Relaxed structures: GaSn

In GaSn, every Ga atom was replaced by Zn or Pb. Each began in the structure of GaSn, and the atoms and the lattice relaxed within its symmetry.

GaSn (I-4m2), relaxed in PBE:
{"group": "I-4m2", "cell": {"a": 5.558, "c": 3.104}, "sites": [["Ga", "2a", 0, 0, 0], ["Sn", "2c", 0, 0.5, 0.25]]}

ZnSn (I-4m2), unstable to distortion according to a learned potential, relaxed in PBE:
{"group": "I-4m2", "cell": {"a": 5.475, "c": 3.086}, "sites": [["Sn", "2c", 0, 0.5, 0.25], ["Zn", "2a", 0, 0, 0]]}

PbSn (I-4m2), unstable to distortion according to a learned potential, relaxed in PBE:
{"group": "I-4m2", "cell": {"a": 6.142, "c": 3.285}, "sites": [["Pb", "2a", 0, 0, 0], ["Sn", "2c", 0, 0.5, 0.25]]}
